Relaxed structures: TiNbInC

In TiNbInC, one In atom in 8 (next to 6 In and 6 Nb) was replaced by Ag or Pb. All runs used one cell of 32 atoms, in which the atoms and the lattice relaxed.

TiNbInC (P-6m2), relaxed in PBEsol (Quantum ESPRESSO):
{"group": "P-6m2", "cell": {"a": 3.11, "c": 14.302}, "sites": [["C", "2g", 0, 0, 0.2569], ["In", "1d", "1/3", "2/3", 0.5], ["In", "1e", "2/3", "1/3", 0], ["Nb", "2h", "1/3", "2/3", 0.1694], ["Ti", "2i", "2/3", "1/3", 0.3331]]}

Ag substituting for In (next to 6 In and 6 Nb) in TiNbInC (P-6m2), 1 in 8, relaxed in PBEsol (Quantum ESPRESSO):
{"group": "P-6m2", "cell": {"a": 6.223, "c": 14.266}, "sites": [["Ag", "1a", 0, 0, 0], ["C", "2i", "2/3", "1/3", 0.2542], ["C", "6n", 0.167, 0.334, 0.256], ["In", "1d", "1/3", "2/3", 0.5], ["In", "3j", 0.0014, 0.5007, 0], ["In", "3k", 0.3335, 0.1668, 0.5], ["Nb", "2h", "1/3", "2/3", 0.1698], ["Nb", "6n", 0.3309, 0.1655, 0.1693], ["Ti", "2g", 0, 0, 0.332], ["Ti", "6n", 0.5004, 0.0007, 0.3323]]}

Pb substituting for In (next to 6 In and 6 Nb) in TiNbInC (P-6m2), 1 in 8, relaxed in PBEsol (Quantum ESPRESSO):
{"group": "P-6m2", "cell": {"a": 6.23, "c": 14.313}, "sites": [["C", "2i", "2/3", "1/3", 0.2576], ["C", "6n", 0.1665, 0.3331, 0.2575], ["In", "1d", "1/3", "2/3", 0.5], ["In", "3j", 0.0005, 0.5002, 0], ["In", "3k", 0.3334, 0.1667, 0.5], ["Nb", "2h", "1/3", "2/3", 0.1695], ["Nb", "6n", 0.334, 0.167, 0.1699], ["Pb", "1a", 0, 0, 0], ["Ti", "2g", 0, 0, 0.3336], ["Ti", "6n", 0.0002, 0.5001, 0.3333]]}
